Relaxed structures: BaRhTeO6

Films of BaRhTeO6 with (11-20) faces were cut to different thicknesses. Each has the bulk's composition, and bare surfaces. Indices refer to the conventional cell of the ordered crystal (P312). The in-plane lattice was held at the bulk's, and all atoms relaxed.

The (11-20) surface of BaRhTeO6 (P312), 5.2 Å film, spin-polarized, relaxed in r2SCAN:
18
Lattice="5.8152 0 0 0 9.0648 0 0 0 17.6207" pbc="T T F"
O 4.366 6.526 6.302
O 3.99 2.923 7.071
O 4.554 0.114 7.299
Te 3.507 7.564 7.51
O 2.043 8.812 7.634
Rh 3.149 1.45 7.711
Ba 5.574 4.655 7.886
O 2.239 6.093 8.06
O 1.582 2.655 8.396
O 4.233 7.187 9.224
O 3.576 1.561 9.56
Ba 0.241 0.122 9.734
Rh 2.666 5.982 9.91
O 3.773 4.279 9.986
Te 2.308 3.032 10.111
O 1.261 4.646 10.322
O 1.825 7.455 10.55
O 1.45 1.994 11.319

The (11-20) surface of BaRhTeO6 (P312), 5.2 Å film, spin-polarized, relaxed in PBEsol:
18
Lattice="5.7528 0 0 0 9.0617 0 0 0 17.6207" pbc="T T F"
O 4.496 6.453 6.357
O 3.938 2.92 7.056
O 4.506 0.142 7.241
Te 3.466 7.531 7.422
Rh 3.153 1.451 7.743
O 2.015 8.947 7.698
Ba 5.533 4.609 7.932
O 2.141 6.069 8.043
O 1.614 2.656 8.434
O 4.139 7.187 9.187
O 3.611 1.538 9.578
Ba 0.219 0.078 9.688
O 3.738 4.417 9.923
Rh 2.6 5.982 9.877
Te 2.287 3 10.199
O 1.247 4.673 10.38
O 1.815 7.451 10.565
O 1.256 1.922 11.263

The (11-20) surface of BaRhTeO6 (P312), 7.8 Å film, spin-polarized, relaxed in r2SCAN:
27
Lattice="5.8152 0 0 0 9.0648 0 0 0 20.2366" pbc="T T F"
O 4.07 6.349 6.465
O 3.895 2.781 6.648
O 4.255 9.058 6.98
Ba 5.755 4.553 7.529
Rh 3.096 1.466 7.577
Te 3.224 7.525 7.572
O 1.891 8.958 7.844
O 1.96 6.234 8.299
O 1.834 2.787 8.536
O 4.022 1.744 9.202
O 4.09 7.429 9.248
O 4.057 4.497 9.488
Ba 0 0.057 10.118
Te 2.908 3.104 10.118
Rh 2.908 6.046 10.118
O 1.758 4.497 10.748
O 1.793 1.744 11.035
O 1.725 7.429 10.989
O 3.982 2.787 11.701
O 3.855 6.234 11.938
O 3.924 8.958 12.393
Rh 2.719 1.466 12.66
Ba 0.06 4.553 12.708
Te 2.591 7.525 12.665
O 1.56 9.058 13.257
O 1.921 2.781 13.588
O 1.746 6.349 13.772

The (11-20) surface of BaRhTeO6 (P312), 7.8 Å film, spin-polarized, relaxed in PBEsol:
27
Lattice="5.7528 0 0 0 9.0617 0 0 0 20.2366" pbc="T T F"
O 4.121 6.313 6.5
O 3.794 2.8 6.659
O 4.192 0.016 6.947
Ba 5.663 4.477 7.52
Te 3.191 7.503 7.546
Rh 3.039 1.447 7.587
O 1.832 9.008 7.845
O 1.932 6.194 8.338
O 1.783 2.761 8.538
O 4.017 1.769 9.171
O 4.026 7.459 9.263
O 4.013 4.539 9.484
Ba 0 0.063 10.118
Te 2.876 3.11 10.118
Rh 2.876 6.063 10.118
O 1.739 4.539 10.753
O 1.727 7.459 10.973
O 1.735 1.769 11.065
O 3.97 2.761 11.698
O 3.821 6.194 11.899
O 3.921 9.008 12.391
Rh 2.713 1.447 12.649
Ba 0.09 4.477 12.717
Te 2.562 7.503 12.691
O 1.561 0.016 13.29
O 1.959 2.8 13.578
O 1.632 6.313 13.737

The (11-20) surface of BaRhTeO6 (P312), 10.5 Å film, spin-polarized, relaxed in r2SCAN:
36
Lattice="5.8152 0 0 0 9.0648 0 0 0 22.8525" pbc="T T F"
O 2.714 2.428 6.256
O 4.101 6.258 6.547
O 4.053 0.009 6.891
Te 3.184 7.478 7.534
Rh 2.834 1.388 7.644
Ba 5.802 4.51 7.655
O 1.75 8.973 7.824
O 1.796 6.334 8.252
O 1.639 2.687 8.664
O 4.029 1.921 8.967
O 3.956 7.519 9.246
O 3.817 4.557 9.329
Ba 0.071 0.155 10.068
Rh 2.764 6.099 10.115
Te 2.833 3.114 10.153
O 1.655 4.507 10.756
O 2.007 1.621 11.059
O 1.746 7.495 11.216
O 4.07 2.962 11.636
O 3.808 6.154 11.794
O 4.161 9.04 12.097
Rh 3.051 1.566 12.737
Te 2.982 7.646 12.699
Ba 5.744 4.687 12.784
O 1.998 0.024 13.523
O 1.859 2.986 13.606
O 1.786 6.453 13.885
O 4.177 7.219 14.189
O 4.019 1.801 14.6
O 4.065 4.44 15.028
Rh 2.981 5.92 15.209
Ba 0.013 9.043 15.197
Te 2.631 2.946 15.318
O 1.762 4.541 15.962
O 1.714 1.726 16.305
O 3.101 6.96 16.597

The (11-20) surface of BaRhTeO6 (P312), 10.5 Å film, spin-polarized, relaxed in PBEsol:
36
Lattice="5.7528 0 0 0 9.0617 0 0 0 22.8525" pbc="T T F"
O 2.529 2.451 6.285
O 4.159 6.257 6.546
O 3.937 0.064 6.833
Te 3.149 7.461 7.488
Rh 2.728 1.385 7.649
Ba 0.005 4.495 7.652
O 1.66 8.989 7.866
O 1.787 6.258 8.284
O 1.558 2.659 8.705
O 3.971 1.904 8.934
O 3.907 7.526 9.23
O 3.799 4.56 9.325
Ba 0.054 0.172 10.084
Rh 2.748 6.098 10.086
Te 2.804 3.107 10.171
O 1.644 4.549 10.759
O 1.968 1.613 11.106
O 1.717 7.477 11.159
O 4.036 2.946 11.694
O 3.785 6.144 11.746
O 4.109 0.018 12.093
Te 2.948 7.638 12.681
Rh 3.004 1.567 12.767
Ba 5.699 4.703 12.769
O 1.953 0.029 13.528
O 1.846 2.995 13.622
O 1.782 6.435 13.919
O 4.195 7.19 14.147
O 3.966 1.727 14.568
O 4.092 4.459 14.986
Rh 3.025 5.916 15.203
Ba 5.748 9.026 15.2
Te 2.604 2.93 15.365
O 1.815 4.594 16.02
O 1.594 1.726 16.307
O 3.223 6.982 16.568
